Relaxed structures: In2GaAl3N6

Biaxial strain was applied to In2GaAl3N6 in the (001) plane. Positive strain is tensile. Indices refer to the conventional cell of the ordered crystal (Cm). The atoms and the rest of the lattice relaxed, so that the only stress is the imposed one.

In2GaAl3N6 (Cm), -0.75% biaxial strain in the (001) plane, relaxed in PBEsol (VASP):
{"group": "Cm", "cell": {"a": 11.939, "b": 3.221, "c": 7.758, "beta": 104.71}, "sites": [["Al", "2a", 0.2276, 0.5, 0.9401], ["Al", "2a", 0.2828, 0.5, 0.563], ["Al", "2a", 0.4386, 0, 0.8908], ["Ga", "2a", 0.3819, 0, 0.2746], ["In", "2a", 0.0547, 0, 0.6196], ["In", "2a", 0.112, 0, 0.2151], ["N", "2a", 0.0939, 0.5, 0.0326], ["N", "2a", 0.1701, 0.5, 0.6916], ["N", "2a", 0.2711, 0, 0.4237], ["N", "2a", 0.3167, 0, 0.0153], ["N", "2a", 0.4182, 0.5, 0.7533], ["N", "2a", 0.4725, 0.5, 0.3403]]}

In2GaAl3N6 (Cm), -1.5% biaxial strain in the (001) plane, relaxed in PBEsol (VASP):
{"group": "Cm", "cell": {"a": 11.849, "b": 3.196, "c": 7.801, "beta": 104.57}, "sites": [["Al", "2a", 0.2276, 0.5, 0.9398], ["Al", "2a", 0.2827, 0.5, 0.5632], ["Al", "2a", 0.4388, 0, 0.8907], ["Ga", "2a", 0.3815, 0, 0.274], ["In", "2a", 0.0541, 0, 0.6182], ["In", "2a", 0.1121, 0, 0.2149], ["N", "2a", 0.0939, 0.5, 0.0326], ["N", "2a", 0.1704, 0.5, 0.693], ["N", "2a", 0.2707, 0, 0.4236], ["N", "2a", 0.3173, 0, 0.0162], ["N", "2a", 0.418, 0.5, 0.7529], ["N", "2a", 0.4728, 0.5, 0.3409]]}

In2GaAl3N6 (Cm), -2.25% biaxial strain in the (001) plane, relaxed in PBEsol (VASP):
{"group": "Cm", "cell": {"a": 11.759, "b": 3.172, "c": 7.845, "beta": 104.43}, "sites": [["Al", "2a", 0.2276, 0.5, 0.9394], ["Al", "2a", 0.2825, 0.5, 0.5635], ["Al", "2a", 0.439, 0, 0.8905], ["Ga", "2a", 0.3811, 0, 0.2734], ["In", "2a", 0.0536, 0, 0.6168], ["In", "2a", 0.1122, 0, 0.2147], ["N", "2a", 0.094, 0.5, 0.0327], ["N", "2a", 0.1708, 0.5, 0.6943], ["N", "2a", 0.2704, 0, 0.4236], ["N", "2a", 0.3179, 0, 0.017], ["N", "2a", 0.4178, 0.5, 0.7525], ["N", "2a", 0.4731, 0.5, 0.3415]]}

In2GaAl3N6 (Cm), -2.25% biaxial strain in the (001) plane, other dimensions held, relaxed in PBEsol (VASP):
{"group": "Cm", "cell": {"a": 11.759, "b": 3.172, "c": 7.703, "beta": 104.53}, "sites": [["Al", "2a", 0.2279, 0.5, 0.9397], ["Al", "2a", 0.2827, 0.5, 0.5627], ["Al", "2a", 0.4386, 0, 0.891], ["Ga", "2a", 0.3817, 0, 0.2741], ["In", "2a", 0.054, 0, 0.619], ["In", "2a", 0.1124, 0, 0.2152], ["N", "2a", 0.0939, 0.5, 0.0319], ["N", "2a", 0.1703, 0.5, 0.6923], ["N", "2a", 0.2709, 0, 0.4236], ["N", "2a", 0.317, 0, 0.0163], ["N", "2a", 0.4176, 0.5, 0.7534], ["N", "2a", 0.4728, 0.5, 0.3409]]}
